Computed properties of Cd2HgZn2Te5 (Cm)

This crystal was built from Cd3Zn2Te5 (Imm2; itself made from CdTe by substitution) by replacing 33.3% of the Cd by Hg in an ordered pattern.

Method
VASP relaxed the cell in r2SCAN, with PBE PAW potentials (Zn, Cd, Te, Hg), a 450 eV cutoff, Gaussian smearing of 0.02 eV. That geometry also served for the hybrid HSE06 (VASP). A copy was also relaxed with PBE (VASP).

Computing times, on virtual CPUs of a shared server
Method | k-points | One run
r2SCAN (VASP) | 6×6×6 | not given
r2SCAN (GPAW) | 6×6×6 | 31 min on 8 CPUs
PBE (VASP) | 6×6×6 | not given
mBJ (VASP) | 6×6×6 | not given
HSE06 (VASP) | 3×3×3 | not given
One run is the wall time to compute the 10-atom cell from scratch, at fixed geometry with those k-points, plus any analysis of its bands, orbitals and charges, which differs between methods.

Spin-orbit coupling is left out of the properties listed below, though the crystal holds Hg and Te.

Properties
Property | Method and value
Band gap (eV) | r2SCAN gives 0.89, HSE06 gives 1.25, PBE gives 0.34
Formation energy (eV/atom) | r2SCAN gives −0.480, PBE gives −0.391
Volume per atom (Å³) | r2SCAN gives 32.46, PBE gives 33.50
Harmonic-mean electron mass (m_e) | r2SCAN gives 0.076, PBE gives 0.036
Harmonic-mean hole mass (m_e) | r2SCAN gives 0.19, PBE gives 0.10

In r2SCAN the gap is direct; the valence edge is mainly Te p; the conduction edge is mainly Te s and Zn s.

Stability
At 0 K, the machine-learned potential MACE-MPA-0 finds no imaginary vibration in a supercell of 40 atoms.

Structure
Monoclinic, Cm (No. 8), with a = 23.534 Å, b = 4.502 Å, c = 6.363 Å, β = 105.6°
Zn 2a (0.7032, 0, 0.708), 2a (0.2965, 0, 0.300)
Hg 2a (0.1077, 0, 0.110)
Cd 2a (0.4997, 0, 0.497), 2a (0.8934, 0, 0.895)
Te 2a (0.3937, 0, 0.627), 2a (0.7936, 0, 0.065), 2a (0.2066, 0, 0.479), 2a (0.6058, 0, 0.838), 2a (0.9999, 0, 0.233)